Relaxed structures: BaAgGa6

In BaAgGa6, every Ga atom was replaced by Si, Zn or In. Each began in the structure of BaAgGa6, and the atoms and the lattice relaxed within its symmetry.

BaAgGa6 (P4/mmm), relaxed in optB88-vdW (VASP):
{"group": "P4/mmm", "cell": {"a": 4.666, "c": 7.981}, "sites": [["Ag", "1b", 0, 0, 0.5], ["Ba", "1a", 0, 0, 0], ["Ga", "2h", 0.5, 0.5, 0.162], ["Ga", "4i", 0, 0.5, 0.3292]]}

BaAgGa6 (P4/mmm), relaxed in vdW-DF3-opt2 (Quantum ESPRESSO):
{"group": "P4/mmm", "cell": {"a": 4.616, "c": 7.933}, "sites": [["Ag", "1b", 0, 0, 0.5], ["Ba", "1a", 0, 0, 0], ["Ga", "2h", 0.5, 0.5, 0.1613], ["Ga", "4i", 0, 0.5, 0.329]]}

BaAgGa6 (P4/mmm), relaxed in HSE06 (our DFT code):
{"group": "P4/mmm", "cell": {"a": 4.62, "c": 8.014}, "sites": [["Ag", "1b", 0, 0, 0.5], ["Ba", "1a", 0, 0, 0], ["Ga", "2h", 0.5, 0.5, 0.1609], ["Ga", "4i", 0, 0.5, 0.3301]]}

BaAgGa6 (P4/mmm), relaxed in HISS+SOC (our DFT code):
{"group": "P4/mmm", "cell": {"a": 4.596, "c": 7.954}, "sites": [["Ag", "1b", 0, 0, 0.5], ["Ba", "1a", 0, 0, 0], ["Ga", "2h", 0.5, 0.5, 0.1613], ["Ga", "4i", 0, 0.5, 0.3302]]}

BaAgSi6 (P4/mmm), relaxed in PBEsol (our DFT code):
{"group": "P4/mmm", "cell": {"a": 4.731, "c": 6.817}, "sites": [["Ag", "1b", 0, 0, 0.5], ["Ba", "1a", 0, 0, 0], ["Si", "2h", 0.5, 0.5, 0.1897], ["Si", "4i", 0, 0.5, 0.3254]]}

BaAgSi6 (P4/mmm), relaxed in r2SCAN (our DFT code):
{"group": "P4/mmm", "cell": {"a": 4.8, "c": 6.843}, "sites": [["Ag", "1b", 0, 0, 0.5], ["Ba", "1a", 0, 0, 0], ["Si", "2h", 0.5, 0.5, 0.1929], ["Si", "4i", 0, 0.5, 0.3272]]}

BaAgSi6 (P4/mmm), relaxed in HSE06 (our DFT code):
{"group": "P4/mmm", "cell": {"a": 4.798, "c": 6.781}, "sites": [["Ag", "1b", 0, 0, 0.5], ["Ba", "1a", 0, 0, 0], ["Si", "2h", 0.5, 0.5, 0.1909], ["Si", "4i", 0, 0.5, 0.3259]]}

BaAgSi6 (P4/mmm), relaxed in HISS+SOC (our DFT code):
{"group": "P4/mmm", "cell": {"a": 4.786, "c": 6.76}, "sites": [["Ag", "1b", 0, 0, 0.5], ["Ba", "1a", 0, 0, 0], ["Si", "2h", 0.5, 0.5, 0.1907], ["Si", "4i", 0, 0.5, 0.3264]]}

BaAgZn6 (P4/mmm), unstable to distortion according to a learned potential, relaxed in HSE06 (our DFT code):
{"group": "P4/mmm", "cell": {"a": 4.628, "c": 8.027}, "sites": [["Ag", "1b", 0, 0, 0.5], ["Ba", "1a", 0, 0, 0], ["Zn", "2h", 0.5, 0.5, 0.1678], ["Zn", "4i", 0, 0.5, 0.3314]]}

BaAgZn6 (P4/mmm), unstable to distortion according to a learned potential, relaxed in HISS+SOC (our DFT code):
{"group": "P4/mmm", "cell": {"a": 4.618, "c": 7.988}, "sites": [["Ag", "1b", 0, 0, 0.5], ["Ba", "1a", 0, 0, 0], ["Zn", "2h", 0.5, 0.5, 0.169], ["Zn", "4i", 0, 0.5, 0.3314]]}

BaAgIn6 (P4/mmm), relaxed in PBEsol (our DFT code):
{"group": "P4/mmm", "cell": {"a": 4.934, "c": 8.854}, "sites": [["Ag", "1b", 0, 0, 0.5], ["Ba", "1a", 0, 0, 0], ["In", "2h", 0.5, 0.5, 0.1558], ["In", "4i", 0, 0.5, 0.3324]]}

BaAgIn6 (P4/mmm), relaxed in optB88-vdW (VASP):
{"group": "P4/mmm", "cell": {"a": 5.048, "c": 8.959}, "sites": [["Ag", "1b", 0, 0, 0.5], ["Ba", "1a", 0, 0, 0], ["In", "2h", 0.5, 0.5, 0.1568], ["In", "4i", 0, 0.5, 0.3317]]}

BaAgIn6 (P4/mmm), relaxed in vdW-DF3-opt2 (Quantum ESPRESSO):
{"group": "P4/mmm", "cell": {"a": 5.0, "c": 8.905}, "sites": [["Ag", "1b", 0, 0, 0.5], ["Ba", "1a", 0, 0, 0], ["In", "2h", 0.5, 0.5, 0.1564], ["In", "4i", 0, 0.5, 0.3318]]}

BaAgIn6 (P4/mmm), relaxed in HSE06 (our DFT code):
{"group": "P4/mmm", "cell": {"a": 5.002, "c": 8.951}, "sites": [["Ag", "1b", 0, 0, 0.5], ["Ba", "1a", 0, 0, 0], ["In", "2h", 0.5, 0.5, 0.1564], ["In", "4i", 0, 0.5, 0.3321]]}

BaAgIn6 (P4/mmm), relaxed in HISS+SOC (our DFT code):
{"group": "P4/mmm", "cell": {"a": 4.98, "c": 8.891}, "sites": [["Ag", "1b", 0, 0, 0.5], ["Ba", "1a", 0, 0, 0], ["In", "2h", 0.5, 0.5, 0.1569], ["In", "4i", 0, 0.5, 0.332]]}

BaAgSi6 (P4/mmm), held on the lattice of BaAgGa6, relaxed in HSE06 (our DFT code):
{"group": "P4/mmm", "cell": {"a": 4.62, "c": 8.015}, "sites": [["Ag", "1b", 0, 0, 0.5], ["Ba", "1a", 0, 0, 0], ["Si", "2h", 0.5, 0.5, 0.2258], ["Si", "4i", 0, 0.5, 0.3458]]}

BaAgSi6 (P4/mmm), held on the lattice of BaAgGa6, relaxed in HISS+SOC (our DFT code):
{"group": "P4/mmm", "cell": {"a": 4.595, "c": 7.956}, "sites": [["Ag", "1b", 0, 0, 0.5], ["Ba", "1a", 0, 0, 0], ["Si", "2h", 0.5, 0.5, 0.2255], ["Si", "4i", 0, 0.5, 0.3457]]}
